Relaxed structures: La2FeAlO6

Hydrostatic pressure was applied to La2FeAlO6. The atoms and the lattice relaxed at each pressure.

La2FeAlO6 (P4/mmm), spin-polarized, unstable to distortion according to a learned potential, relaxed in PBE (VASP):
{"group": "P4/mmm", "cell": {"a": 3.818, "c": 7.712}, "sites": [["Al", "1b", 0, 0, 0.5], ["Fe", "1a", 0, 0, 0], ["La", "2h", 0.5, 0.5, 0.2497], ["O", "2e", 0, 0.5, 0.5], ["O", "2f", 0, 0.5, 0], ["O", "2g", 0, 0, 0.2543]]}

La2FeAlO6 (P4/mmm), at 3 GPa, spin-polarized, relaxed in PBE (VASP):
{"group": "P4/mmm", "cell": {"a": 3.799, "c": 7.671}, "sites": [["Al", "1b", 0, 0, 0.5], ["Fe", "1a", 0, 0, 0], ["La", "2h", 0.5, 0.5, 0.2497], ["O", "2e", 0, 0.5, 0.5], ["O", "2f", 0, 0.5, 0], ["O", "2g", 0, 0, 0.2543]]}

La2FeAlO6 (P4/mmm), at 6 GPa, spin-polarized, relaxed in PBE (VASP):
{"group": "P4/mmm", "cell": {"a": 3.782, "c": 7.632}, "sites": [["Al", "1b", 0, 0, 0.5], ["Fe", "1a", 0, 0, 0], ["La", "2h", 0.5, 0.5, 0.2496], ["O", "2e", 0, 0.5, 0.5], ["O", "2f", 0, 0.5, 0], ["O", "2g", 0, 0, 0.2542]]}

La2FeAlO6 (P4/mmm), at 12 GPa, spin-polarized, relaxed in PBE (VASP):
{"group": "P4/mmm", "cell": {"a": 3.75, "c": 7.558}, "sites": [["Al", "1b", 0, 0, 0.5], ["Fe", "1a", 0, 0, 0], ["La", "2h", 0.5, 0.5, 0.2495], ["O", "2e", 0, 0.5, 0.5], ["O", "2f", 0, 0.5, 0], ["O", "2g", 0, 0, 0.254]]}
